Zr5Bi4 (P63/mcm)

This crystal was built from Zr5Sb4 (P63/mcm) by replacing Sb by Bi.

r2SCAN: meta-GGA DFT (VASP), gave the structure
PBEsol: plane-wave DFT (VASP), relaxed for itself
PET-MAD-S 1.6: machine-learned potential, relaxed for itself
rVV10: plane-wave DFT (Quantum ESPRESSO), at the r2SCAN geometry

Computing times, on virtual CPUs of a shared Intel Xeon server
Method | k-points | One run
r2SCAN (VASP) | 4×4×5 | not given
PBEsol (VASP) | 4×4×5 | not given
rVV10 (Quantum ESPRESSO) | 4×4×5 | 3.5 min on 8 CPUs
rSCAN (VASP) | 4×4×5 | not given
PET-MAD-S 1.6 | n/a | under 1 s on 1 CPU
One run is the wall time to compute the 18-atom cell from scratch, at fixed geometry with those k-points, plus any analysis of its bands, orbitals and charges, which differs between methods.

The density of states is a broadened average over interpolated bands, and can be 20% or more from the value at the Fermi level itself.

data_Zr5Bi4
_symmetry_space_group_name_H-M 'P63/mcm'
_symmetry_Int_Tables_number 193
_cell_length_a 9.04
_cell_length_b 9.04
_cell_length_c 6.085
_cell_angle_alpha 90
_cell_angle_beta 90
_cell_angle_gamma 120
loop_
_atom_site_label
_atom_site_fract_x
_atom_site_fract_y
_atom_site_fract_z
Zr1 0 0.2853 0.25
Zr2 0.3333 0.6667 0
Bi1 0 0 0
Bi2 0 0.6146 0.25

Formation energy (eV/atom): r2SCAN gives −0.403, PBEsol gives −0.413, PET-MAD-S 1.6 gives −0.415
Volume per atom (Å³): r2SCAN gives 23.93, PBEsol gives 23.17, PET-MAD-S 1.6 gives 23.92
Bulk modulus (GPa): PET-MAD-S 1.6 gives 93
Density of states within 0.4 eV of E_F (states/eV per atom): r2SCAN gives 0.63, PBEsol gives 0.67, rVV10 gives 0.69

It has no band gap in r2SCAN, and the states at the Fermi level are mainly Zr d.

At 0 K, PET-MAD-S 1.6 finds no imaginary vibration in a supercell of 36 atoms.